Crystal record: HfGaAl2 (P4/mmm)

HfGaAl2 was built from HfZnAl2 (P4/mmm) by replacing Zn by Ga.

We optimised the atoms and lattice with plane-wave r2SCAN in our DFT code, keeping the symmetry. For comparison we relaxed it with the hybrid HSE06 (our DFT code).

Computing times, on virtual CPUs of a shared AMD EPYC server
Method | k-points | One run
r2SCAN (our DFT code) | 9×9×9 | 20 s on 1 CPU
revTPSS (VASP) | 9×9×9 | not given
HSE06 (our DFT code) | 7×7×7 | 40 s on 2 CPUs
One run is the wall time to compute the 4-atom cell from scratch, at fixed geometry with those k-points, plus any analysis of its bands, orbitals and charges, which differs between methods.

The plasma energy is the unscreened one, from the bands' slopes on the Fermi surface, which was sampled on a fine grid of its own, and not on the k-mesh. It is not the plasmon's energy, which is shifted by transitions between bands. Among metals that have been measured, Drude fits to optical data mostly come within 10% of such values for simple and noble metals. They are up to about 40% lower for transition metals and their compounds, and lower still for strongly correlated ones. The mean over directions is a root mean square. Spin-orbit coupling can matter with Hf: in tests on metals with 5d elements, it lowered the plasma energy by 5% typically and 17% at most. The resistivity is only the part that phonons cause in a perfect, ordered crystal, by the Boltzmann equation with harmonic phonons and no thermal expansion. In tests, half of 74 compounds measured 1.1 to 2 times r2SCAN's value, or 1.2 to 2.1 times PBEsol's, in part from their defects. A quarter measured more, carbides often several times as much, and a few about a third less than was computed. Spin-orbit coupling is left out, and can matter with Hf: in tests with Ta, W, Re, Ir and Pt, leaving it out put the resistivity 4 to 36% low. The mean over directions is the inverse of the mean conductivity, and is near a polycrystal's value. HSE06 tends to make a metal's bands too wide and its moments too large, so a GGA is often nearer to measurement.

The crystal is tetragonal (P4/mmm). Its primitive cell in JSON:
{"lattice_angstrom": [[4.0544, 0.0, 0.0], [0.0, 4.0544, 0.0], [0.0, 0.0, 4.0472]], "species": ["Al", "Al", "Ga", "Hf"], "fractional": [[0.0, 0.5, 0.5], [0.5, 0.0, 0.5], [0.5, 0.5, 0.0], [0.0, 0.0, 0.0]]}

Formation energy (eV/atom): r2SCAN gives −0.391, HSE06 gives −0.398
Volume per atom (Å³): r2SCAN gives 16.63, HSE06 gives 16.90
Resistivity from phonons at 300 K (mean over directions), in μΩ cm: r2SCAN gives 10.73
Drude plasma energy (mean over directions), in eV: r2SCAN gives 7.44

It has no band gap in r2SCAN. It has none in HSE06 either.

At 0 K, r2SCAN finds no imaginary vibration in a supercell of 108 atoms.